Relaxed structures: CsZnAs

In CsZnAs, one As atom in 12 was replaced by Si, P or Sn. All runs used one cell of 36 atoms, in which the atoms and the lattice relaxed.

CsZnAs (C2/m), relaxed in r2SCAN+D3(BJ):
{"group": "C2/m", "cell": {"a": 14.37, "b": 4.179, "c": 6.65, "beta": 105.01}, "sites": [["As", "4i", 0.1337, 0.5, 0.7909], ["Cs", "4i", 0.0874, 0, 0.3036], ["Zn", "4i", 0.2163, 0, 0.893]]}

CsZnAs (C2/m), relaxed in PBEsol0:
{"group": "C2/m", "cell": {"a": 14.326, "b": 4.182, "c": 6.636, "beta": 105.41}, "sites": [["As", "4i", 0.133, 0.5, 0.7921], ["Cs", "4i", 0.0863, 0, 0.3047], ["Zn", "4i", 0.2154, 0, 0.8934]]}

Si substituting for As in CsZnAs (C2/m), 1 in 12, spin-polarized, relaxed in r2SCAN:
36
Lattice="5.5046 6.2562 6.5499 -5.5046 6.2562 -6.5499 -9.1496 -6.2562 6.466" pbc="T T T"
Cs -4.779 6.256 -4.574
Cs -8.067 2.08 -2.023
As -5.004 4.171 -1.358
Zn -3.972 2.087 -0.706
Zn -3.975 6.256 -0.702
Zn -3.356 0 0.639
Zn -10.694 2.043 0.651
Zn -3.358 4.172 0.651
Zn -3.358 8.341 0.651
Si -9.619 0 1.267
As -2.349 2.084 1.326
As -9.671 4.171 1.258
As -2.333 6.256 1.313
As -2.349 10.428 1.326
Cs -6.582 2.091 1.962
Cs 0.725 4.153 1.985
Cs -6.587 6.256 1.973
Cs 0.725 8.36 1.985
Cs -9.875 -2.084 4.462
Cs -2.558 0 4.514
Cs -9.875 2.084 4.462
Cs -2.563 4.177 4.527
As -6.828 -4.184 5.124
As -6.828 4.184 5.124
As 0.544 6.256 5.143
As -6.819 0 5.167
As 0.501 2.085 5.192
Zn -5.805 -2.119 5.832
Zn -5.805 2.119 5.832
Zn 1.533 4.169 5.844
Zn -5.709 6.256 5.875
Zn -5.199 0 7.132
Zn -5.19 4.213 7.201
As -4.166 2.086 7.808
Cs -1.078 4.165 8.512
Cs -4.369 0 11.011

Si substituting for As in CsZnAs (C2/m), 1 in 12, spin-polarized, relaxed in PBEsol:
36
Lattice="5.3822 6.2092 6.4222 -5.3822 6.2092 -6.4222 -8.9699 -6.2092 6.3599" pbc="T T T"
Cs -4.661 6.209 -4.493
Cs -7.908 2.064 -1.967
As -4.935 4.14 -1.347
Zn -3.869 2.072 -0.707
Zn -3.874 6.209 -0.703
Zn -3.307 0 0.652
Zn -10.502 2.024 0.689
Zn -3.309 4.14 0.665
Zn -3.309 8.278 0.665
Si -9.393 0 1.275
As -2.267 2.068 1.327
As -9.442 4.136 1.272
As -2.252 6.209 1.316
As -2.267 10.35 1.327
Cs -6.447 2.074 1.93
Cs 0.715 4.12 1.943
Cs -6.453 6.209 1.942
Cs 0.715 8.299 1.943
Cs -9.682 -2.063 4.395
Cs -2.518 0 4.435
Cs -9.682 2.063 4.395
Cs -2.526 4.145 4.456
As -6.722 -4.155 5.019
As -6.722 4.155 5.019
As 0.489 6.209 5.027
As -6.716 0 5.054
As 0.447 2.069 5.075
Zn -5.678 -2.104 5.713
Zn -5.678 2.104 5.713
Zn 1.513 4.137 5.715
Zn -5.563 6.209 5.733
Zn -5.111 0 7.028
Zn -5.12 4.185 7.111
As -4.06 2.073 7.694
Cs -1.065 4.135 8.352
Cs -4.297 0 10.818

P substituting for As in CsZnAs (C2/m), 1 in 12, relaxed in r2SCAN:
36
Lattice="5.4345 6.2813 6.528 -5.4345 6.2813 -6.528 -9.0773 -6.2813 6.482" pbc="T T T"
Cs -4.714 6.281 -4.545
Cs -7.985 2.095 -2.022
As -4.936 4.187 -1.381
Zn -3.952 2.093 -0.689
Zn -3.95 6.281 -0.692
Zn -3.316 0 0.662
Zn -10.539 2.065 0.667
Zn -3.312 4.187 0.657
Zn -3.312 8.376 0.657
P -9.636 0 1.271
As -2.321 2.094 1.342
As -9.569 4.179 1.336
As -2.32 6.281 1.34
As -2.321 10.469 1.342
Cs -6.567 2.067 1.965
Cs 0.717 4.187 1.989
Cs -6.529 6.281 1.979
Cs 0.717 8.375 1.989
Cs -9.79 -2.076 4.479
Cs -2.542 0 4.512
Cs -9.79 2.076 4.479
Cs -2.55 4.187 4.506
As -6.741 -4.19 5.139
As 0.498 2.094 5.147
As -6.741 4.19 5.139
As -6.744 0 5.152
As 0.483 6.281 5.163
Zn -5.757 -2.105 5.831
Zn -5.757 2.105 5.831
Zn 1.482 4.188 5.839
Zn -5.745 6.281 5.832
Zn -5.13 0 7.179
Zn -5.105 4.216 7.195
As -4.135 2.102 7.864
Cs -1.133 4.214 8.493
Cs -4.351 0 11.029

P substituting for As in CsZnAs (C2/m), 1 in 12, relaxed in PBEsol:
36
Lattice="5.3143 6.2396 6.4101 -5.3143 6.2396 -6.4101 -8.8883 -6.2396 6.3747" pbc="T T T"
Cs -4.605 6.24 -4.463
Cs -7.817 2.082 -1.983
As -4.864 4.159 -1.373
Zn -3.851 2.079 -0.693
Zn -3.849 6.24 -0.697
Zn -3.261 0 0.674
Zn -10.328 2.052 0.679
Zn -3.259 4.159 0.667
Zn -3.259 8.32 0.667
P -9.405 0 1.28
As -2.239 2.08 1.341
As -9.331 4.152 1.341
As -2.238 6.24 1.337
As -2.239 10.4 1.341
Cs -6.428 2.047 1.932
Cs -6.384 6.24 1.947
Cs 0.707 4.16 1.951
Cs 0.707 8.319 1.951
Cs -9.59 -2.061 4.407
Cs -2.495 0 4.437
Cs -9.59 2.061 4.407
Cs -2.502 4.158 4.427
As -6.633 -4.162 5.031
As -6.639 0 5.049
As 0.451 2.08 5.037
As -6.633 4.162 5.031
As 0.435 6.24 5.055
Zn -5.622 -2.091 5.715
Zn -5.622 2.091 5.715
Zn 1.463 4.161 5.717
Zn -5.613 6.24 5.716
Zn -5.039 0 7.076
Zn -5.014 4.187 7.089
As -4.017 2.088 7.751
Cs -1.113 4.193 8.342
Cs -4.271 0 10.841

P substituting for As in CsZnAs (C2/m), 1 in 12, relaxed in PBEsol0:
36
Lattice="5.3601 6.2606 6.412 -5.3601 6.2606 -6.412 -8.942 -6.2606 6.3576" pbc="T T T"
Cs -4.666 6.261 -4.469
Cs -7.848 2.088 -1.989
As -4.882 4.173 -1.358
Zn -3.885 2.086 -0.698
Zn -3.884 6.261 -0.702
Zn -3.276 0 0.67
Zn -10.394 2.06 0.662
Zn -3.274 4.173 0.663
Zn -3.274 8.348 0.663
P -9.484 0 1.246
As -2.271 2.087 1.316
As -9.415 4.165 1.311
As -2.271 6.261 1.313
As -2.271 10.434 1.316
Cs -6.492 2.057 1.918
Cs 0.689 4.175 1.946
Cs -6.454 6.261 1.933
Cs 0.689 8.347 1.946
Cs -9.625 -2.069 4.396
Cs -2.48 0 4.433
Cs -9.625 2.069 4.396
Cs -2.487 4.173 4.423
As -6.657 -4.176 5.036
As -6.657 4.176 5.036
As -6.659 0 5.054
As 0.478 2.088 5.054
As 0.462 6.261 5.073
Zn -5.663 -2.097 5.705
Zn -5.663 2.097 5.705
Zn 1.475 4.175 5.714
Zn -5.654 6.261 5.702
Zn -5.055 0 7.065
Zn -5.034 4.2 7.074
As -4.055 2.095 7.723
Cs -1.132 4.204 8.33
Cs -4.26 0 10.831

P substituting for As in CsZnAs (C2/m), 1 in 12, relaxed in HSE06:
36
Lattice="5.4421 6.3458 6.5511 -5.4421 6.3458 -6.5511 -9.1486 -6.3458 6.5537" pbc="T T T"
Cs -4.734 6.346 -4.551
Cs -8.011 2.118 -2.019
As -4.961 4.23 -1.365
Zn -3.97 2.114 -0.696
Zn -3.966 6.346 -0.7
Zn -3.34 0 0.694
Zn -10.599 2.086 0.719
Zn -3.336 4.23 0.686
Zn -3.336 8.462 0.686
P -9.694 0 1.309
As -2.334 2.115 1.347
As -2.336 6.346 1.346
As -2.334 10.576 1.347
As -9.624 4.221 1.372
Cs -6.621 2.088 2.004
Cs 0.705 4.231 2.005
Cs -6.58 6.346 2.022
Cs 0.705 8.461 2.005
Cs -9.848 -2.1 4.536
Cs -2.558 0 4.542
Cs -9.848 2.1 4.536
Cs -2.569 4.227 4.532
As -6.796 -4.234 5.202
As -6.8 0 5.216
As 0.481 2.116 5.186
As -6.796 4.234 5.202
As 0.459 6.346 5.21
Zn -5.807 -2.126 5.875
Zn -5.807 2.126 5.875
Zn 1.472 4.232 5.855
Zn -5.795 6.346 5.878
Zn -5.18 0 7.256
Zn -5.157 4.26 7.27
As -4.182 2.125 7.923
Cs -1.179 4.258 8.555
Cs -4.4 0 11.109

Sn substituting for As in CsZnAs (C2/m), 1 in 12, spin-polarized, relaxed in r2SCAN:
36
Lattice="5.525 6.2963 6.5822 -5.525 6.2963 -6.5822 -9.18 -6.2963 6.4957" pbc="T T T"
Cs -4.825 6.296 -4.563
Cs -8.045 2.102 -2.035
As -5.002 4.2 -1.342
Zn -3.98 2.102 -0.703
Zn -3.985 6.296 -0.688
Zn -3.336 0 0.645
Zn -10.808 2.118 0.562
Zn -3.349 4.201 0.672
Zn -3.349 8.392 0.672
As -9.739 4.202 1.232
As -2.357 2.099 1.345
As -2.345 6.296 1.343
As -2.357 10.494 1.345
Sn -9.524 0 1.366
Cs -6.638 6.296 1.95
Cs -6.489 2.18 1.998
Cs 0.725 4.183 2.02
Cs 0.725 8.41 2.02
Cs -9.925 -2.152 4.542
Cs -2.546 0 4.532
Cs -9.925 2.152 4.542
Cs -2.52 4.194 4.547
As -6.895 -4.202 5.139
As -6.869 0 5.149
As -6.895 4.202 5.139
As 0.523 2.096 5.24
As 0.594 6.296 5.16
Zn -5.864 -2.101 5.824
Zn -5.864 2.101 5.824
Zn 1.545 4.194 5.879
Zn -5.816 6.296 5.862
Zn -5.225 0 7.135
Zn -5.283 4.178 7.144
As -4.214 2.094 7.814
Cs -0.964 4.117 8.58
Cs -4.416 0 11.033

Sn substituting for As in CsZnAs (C2/m), 1 in 12, spin-polarized, relaxed in PBEsol:
36
Lattice="5.41 6.2484 6.4577 -5.41 6.2484 -6.4577 -9.0019 -6.2484 6.3837" pbc="T T T"
Cs -4.717 6.248 -4.484
Cs -7.893 2.086 -1.984
As -4.937 4.169 -1.335
Zn -3.885 2.086 -0.706
Zn -3.89 6.248 -0.692
Zn -10.614 2.095 0.591
Zn -3.29 0 0.652
Zn -3.297 4.169 0.677
Zn -3.297 8.328 0.677
As -9.51 4.163 1.238
Sn -9.281 0 1.349
As -2.278 2.082 1.341
As -2.264 6.248 1.34
As -2.278 10.415 1.341
Cs -6.507 6.248 1.919
Cs -6.35 2.175 1.966
Cs 0.71 4.151 1.978
Cs 0.71 8.345 1.978
Cs -9.733 -2.129 4.457
Cs -2.504 0 4.451
Cs -9.733 2.129 4.457
Cs -2.483 4.163 4.473
As -6.8 -4.172 5.035
As -6.77 0 5.043
As -6.8 4.172 5.035
As 0.537 6.248 5.047
As 0.473 2.08 5.123
Zn -5.741 -2.086 5.71
Zn -5.741 2.086 5.71
Zn -5.687 6.248 5.732
Zn 1.525 4.162 5.751
Zn -5.129 0 7.03
Zn -5.204 4.153 7.049
As -4.1 2.086 7.696
Cs -0.94 4.074 8.423
Cs -4.339 0 10.839

Sn substituting for As in CsZnAs (C2/m), 1 in 12, spin-polarized, relaxed in r2SCAN+D3(BJ):
36
Lattice="5.4896 6.2686 6.5137 -5.4896 6.2686 -6.5137 -9.0486 -6.2686 6.3672" pbc="T T T"
Cs -4.791 6.269 -4.537
Cs -7.968 2.098 -2.033
As -4.953 4.182 -1.362
Zn -3.923 2.092 -0.732
Zn -3.923 6.269 -0.722
Zn -10.701 2.108 0.539
Zn -3.32 0 0.639
Zn -3.327 4.183 0.662
Zn -3.327 8.355 0.662
As -9.614 4.183 1.19
Sn -9.404 0 1.321
As -2.322 2.089 1.32
As -2.313 6.269 1.324
As -2.322 10.449 1.32
Cs -6.412 2.177 1.93
Cs -6.551 6.269 1.885
Cs 0.722 4.166 1.983
Cs 0.722 8.371 1.983
Cs -9.792 -2.146 4.45
Cs -9.792 2.146 4.45
Cs -2.499 0 4.466
Cs -2.478 4.171 4.481
As -6.795 -4.185 5.033
As -6.767 0 5.042
As -6.794 4.185 5.033
As 0.593 6.269 5.085
As 0.536 2.086 5.152
Zn -5.752 -2.092 5.705
Zn -5.752 2.092 5.705
Zn -5.703 6.269 5.741
Zn 1.567 4.176 5.781
Zn -5.147 0 7.037
Zn -5.211 4.16 7.052
As -4.125 2.086 7.704
Cs -0.922 4.092 8.444
Cs -4.317 0 10.877
